Relaxed structures: BN

Shear strain was applied to BN between [1-100] and [11-20]. The strain is the decrease of the right angle between them, in hundredths of a radian. Only the atoms relaxed in the strained cells.

BN (P63mc), relaxed in optPBE-vdW (VASP):
{"group": "P6_3mc", "cell": {"a": 2.561, "c": 4.237}, "sites": [["B", "2b", "1/3", "2/3", 0.9999], ["N", "2b", "1/3", "2/3", 0.3745]]}

BN (P63mc), relaxed in HISS (our DFT code):
{"group": "P6_3mc", "cell": {"a": 2.525, "c": 4.175}, "sites": [["B", "2b", "1/3", "2/3", 0.9999], ["N", "2b", "1/3", "2/3", 0.3745]]}

BN (P63mc), +1.12% shear strain between [1-100] and [11-20], relaxed in r2SCAN (our DFT code):
{"group": "P2_1", "cell": {"a": 2.532, "b": 4.208, "c": 2.544, "beta": 119.52}, "sites": [["B", "2a", 0.3333, 0.0001, 0.6664], ["N", "2a", 0.3333, 0.6255, 0.6675]]}

BN (P63mc), +1.12% shear strain between [1-100] and [11-20], relaxed in optPBE-vdW (VASP):
{"group": "P2_1", "cell": {"a": 2.549, "b": 4.237, "c": 2.561, "beta": 119.52}, "sites": [["B", "2a", 0.3333, 0.0001, 0.6665], ["N", "2a", 0.3333, 0.6255, 0.6675]]}

BN (P63mc), +1.12% shear strain between [1-100] and [11-20], relaxed in HSE06 (our DFT code):
{"group": "P2_1", "cell": {"a": 2.523, "b": 4.191, "c": 2.535, "beta": 119.52}, "sites": [["B", "2a", 0.3333, 0.0001, 0.6665], ["N", "2a", 0.3333, 0.6255, 0.6675]]}

BN (P63mc), +1.12% shear strain between [1-100] and [11-20], relaxed in HISS (our DFT code):
{"group": "P2_1", "cell": {"a": 2.513, "b": 4.174, "c": 2.526, "beta": 119.52}, "sites": [["B", "2a", 0.3333, 0.0001, 0.6666], ["N", "2a", 0.3333, 0.6255, 0.6675]]}

BN (P63mc), +1.12% shear strain between [1-100] and [11-20], relaxed in LDA (CP2K):
{"group": "P2_1", "cell": {"a": 2.513, "b": 4.179, "c": 2.525, "beta": 119.52}, "sites": [["B", "2a", 0.3333, 0, 0.6666], ["N", "2a", 0.3333, 0.6256, 0.6675]]}

BN (P63mc), +2.25% shear strain between [1-100] and [11-20], relaxed in r2SCAN (our DFT code):
{"group": "P2_1", "cell": {"a": 2.519, "b": 4.208, "c": 2.544, "beta": 119.03}, "sites": [["B", "2a", 0.3333, 0.0001, 0.6662], ["N", "2a", 0.3332, 0.6255, 0.6683]]}

BN (P63mc), +2.25% shear strain between [1-100] and [11-20], relaxed in optPBE-vdW (VASP):
{"group": "P2_1", "cell": {"a": 2.536, "b": 4.237, "c": 2.561, "beta": 119.03}, "sites": [["B", "2a", 0.3333, 0.0001, 0.6662], ["N", "2a", 0.3332, 0.6255, 0.6682]]}

BN (P63mc), +2.25% shear strain between [1-100] and [11-20], relaxed in HSE06 (our DFT code):
{"group": "P2_1", "cell": {"a": 2.51, "b": 4.191, "c": 2.535, "beta": 119.03}, "sites": [["B", "2a", 0.3333, 0.0001, 0.6664], ["N", "2a", 0.3332, 0.6255, 0.6684]]}

BN (P63mc), +2.25% shear strain between [1-100] and [11-20], relaxed in HISS (our DFT code):
{"group": "P2_1", "cell": {"a": 2.501, "b": 4.174, "c": 2.526, "beta": 119.03}, "sites": [["B", "2a", 0.3333, 0.0001, 0.6664], ["N", "2a", 0.3332, 0.6255, 0.6684]]}

BN (P63mc), +2.25% shear strain between [1-100] and [11-20], relaxed in LDA (CP2K):
{"group": "P2_1", "cell": {"a": 2.5, "b": 4.179, "c": 2.525, "beta": 119.03}, "sites": [["B", "2a", 0.3333, 0, 0.6665], ["N", "2a", 0.3332, 0.6256, 0.6684]]}

BN (P63mc), +3.38% shear strain between [1-100] and [11-20], relaxed in r2SCAN (our DFT code):
{"group": "P2_1", "cell": {"a": 2.507, "b": 4.208, "c": 2.544, "beta": 118.54}, "sites": [["B", "2a", 0.3332, 0.0001, 0.6659], ["N", "2a", 0.3331, 0.6255, 0.669]]}

BN (P63mc), +3.38% shear strain between [1-100] and [11-20], relaxed in optPBE-vdW (VASP):
{"group": "P2_1", "cell": {"a": 2.524, "b": 4.237, "c": 2.562, "beta": 118.54}, "sites": [["B", "2a", 0.3332, 0.0001, 0.666], ["N", "2a", 0.3331, 0.6255, 0.669]]}

BN (P63mc), +3.38% shear strain between [1-100] and [11-20], relaxed in LDA (Quantum ESPRESSO):
{"group": "P2_1", "cell": {"a": 2.489, "b": 4.179, "c": 2.526, "beta": 118.54}, "sites": [["B", "2a", 0.3332, 0, 0.6666], ["N", "2a", 0.3331, 0.6256, 0.6692]]}

BN (P63mc), +3.38% shear strain between [1-100] and [11-20], relaxed in r2SCAN+D4 (our DFT code):
{"group": "P2_1", "cell": {"a": 2.502, "b": 4.2, "c": 2.539, "beta": 118.54}, "sites": [["B", "2a", 0.3332, 0, 0.666], ["N", "2a", 0.3331, 0.6256, 0.6691]]}

BN (P63mc), +3.38% shear strain between [1-100] and [11-20], relaxed in HSE06 (our DFT code):
{"group": "P2_1", "cell": {"a": 2.498, "b": 4.191, "c": 2.535, "beta": 118.54}, "sites": [["B", "2a", 0.3332, 0.0001, 0.6662], ["N", "2a", 0.3331, 0.6255, 0.6692]]}

BN (P63mc), +3.38% shear strain between [1-100] and [11-20], relaxed in HISS (our DFT code):
{"group": "P2_1", "cell": {"a": 2.489, "b": 4.174, "c": 2.526, "beta": 118.54}, "sites": [["B", "2a", 0.3332, 0.0001, 0.6663], ["N", "2a", 0.3331, 0.6255, 0.6692]]}
